Relaxed structures: LiYbCu2P2

Films of LiYbCu2P2 with (10-10) faces were cut to different thicknesses. Each has the bulk's composition, and bare surfaces. The in-plane lattice was held at the bulk's, and all atoms relaxed.

The (10-10) surface of LiYbCu2P2 (P-3m1), 3.4 Å film, relaxed in r2SCAN:
6
Lattice="3.9537 0 0 0 6.532 0 0 0 15.2669" pbc="T T F"
Cu 0 0.684 6.526
P 0 4.97 6.696
Li 1.977 0 7.633
Yb 1.977 3.266 7.633
P 0 1.562 8.571
Cu 0 5.848 8.741

The (10-10) surface of LiYbCu2P2 (P-3m1), 3.4 Å film, relaxed in PBEsol:
6
Lattice="3.9265 0 0 0 6.4047 0 0 0 15.2669" pbc="T T F"
Cu 0 0.72 6.527
P 0 4.877 6.667
Li 1.963 0 7.633
Yb 1.963 3.202 7.633
P 0 1.527 8.6
Cu 0 5.684 8.74

The (10-10) surface of LiYbCu2P2 (P-3m1), 6.8 Å film, relaxed in r2SCAN:
12
Lattice="3.9537 0 0 0 6.532 0 0 0 18.6672" pbc="T T F"
P 0 4.997 6.568
Cu 0 0.661 6.66
Yb 1.977 3.312 7.588
Li 1.977 6.25 7.58
P 0 1.579 8.651
Cu 0 5.437 8.877
Cu 1.977 1.095 9.79
P 1.977 4.953 10.017
Li 0 0.282 11.088
Yb 0 3.22 11.079
Cu 1.977 5.871 12.007
P 1.977 1.535 12.099

The (10-10) surface of LiYbCu2P2 (P-3m1), 6.8 Å film, relaxed in PBEsol:
12
Lattice="3.9265 0 0 0 6.4047 0 0 0 18.6672" pbc="T T F"
Cu 0 0.71 6.623
P 0 4.909 6.585
Li 1.963 6.165 7.545
Yb 1.963 3.248 7.62
P 0 1.541 8.66
Cu 0 5.399 8.883
Cu 1.963 1.005 9.784
P 1.963 4.864 10.007
Yb 0 3.157 11.047
Li 0 0.24 11.122
Cu 1.963 5.695 12.044
P 1.963 1.496 12.082

The (10-10) surface of LiYbCu2P2 (P-3m1), 10.2 Å film, relaxed in r2SCAN:
18
Lattice="3.9537 0 0 0 6.532 0 0 0 22.0676" pbc="T T F"
P 0 5.03 6.479
Cu 0 0.676 6.752
Yb 1.977 3.311 7.516
Li 1.977 6.236 7.607
P 0 1.683 8.697
Cu 0 5.275 8.784
Cu 1.977 1.058 9.797
P 1.977 5.037 9.962
Li 0 0 11.034
Yb 0 3.266 11.034
P 1.977 1.495 12.106
Cu 1.977 5.474 12.271
Cu 0 1.257 13.283
P 0 4.849 13.37
Li 1.977 0.296 14.46
Yb 1.977 3.221 14.552
Cu 0 5.856 15.316
P 0 1.502 15.589

The (10-10) surface of LiYbCu2P2 (P-3m1), 10.2 Å film, relaxed in PBEsol:
18
Lattice="3.9265 0 0 0 6.4047 0 0 0 22.0676" pbc="T T F"
P 0 4.945 6.52
Cu 0 0.736 6.687
Yb 1.963 3.267 7.579
Li 1.963 6.177 7.582
P 0 1.615 8.702
Cu 0 5.306 8.815
Cu 1.963 1.018 9.799
P 1.963 4.924 9.977
Li 0 0 11.034
Yb 0 3.202 11.034
P 1.963 1.481 12.091
Cu 1.963 5.386 12.269
Cu 0 1.099 13.253
P 0 4.79 13.365
Li 1.963 0.228 14.486
Yb 1.963 3.138 14.488
Cu 0 5.669 15.381
P 0 1.46 15.548

The (10-10) surface of LiYbCu2P2 (P-3m1), 13.6 Å film, relaxed in r2SCAN:
24
Lattice="3.9537 0 0 0 6.532 0 0 0 25.4679" pbc="T T F"
P 0 5.049 6.429
Cu 0 0.668 6.831
Yb 1.977 3.286 7.4
Li 1.977 6.213 7.665
P 0 1.786 8.713
Cu 0 5.081 8.726
Cu 1.977 1.159 9.793
P 1.977 5.067 9.925
Li 0 0.021 10.877
Yb 0 3.3 11.073
P 1.977 1.542 12.11
Cu 1.977 5.559 12.227
Cu 0 0.973 13.241
P 0 4.99 13.358
Yb 1.977 3.232 14.395
Li 1.977 6.511 14.591
P 0 1.465 15.542
Cu 0 5.373 15.674
Cu 1.977 1.451 16.742
P 1.977 4.746 16.755
Li 0 0.319 17.803
Yb 0 3.246 18.068
Cu 1.977 5.864 18.637
P 1.977 1.483 19.039

The (10-10) surface of LiYbCu2P2 (P-3m1), 13.6 Å film, relaxed in PBEsol:
24
Lattice="3.9265 0 0 0 6.4047 0 0 0 25.4679" pbc="T T F"
P 0 4.95 6.487
Cu 0 0.726 6.745
Yb 1.963 3.256 7.536
Li 1.963 6.167 7.625
P 0 1.67 8.727
Cu 0 5.203 8.778
Cu 1.963 1.067 9.819
P 1.963 4.94 9.946
Li 0 0.011 10.979
Yb 0 3.23 11.055
P 1.963 1.523 12.113
Cu 1.963 5.405 12.223
Cu 0 1 13.245
P 0 4.881 13.355
Yb 1.963 3.174 14.413
Li 1.963 6.393 14.489
P 0 1.464 15.522
Cu 0 5.337 15.649
Cu 1.963 1.202 16.69
P 1.963 4.735 16.741
Li 0 0.237 17.843
Yb 0 3.148 17.932
Cu 1.963 5.679 18.723
P 1.963 1.455 18.981
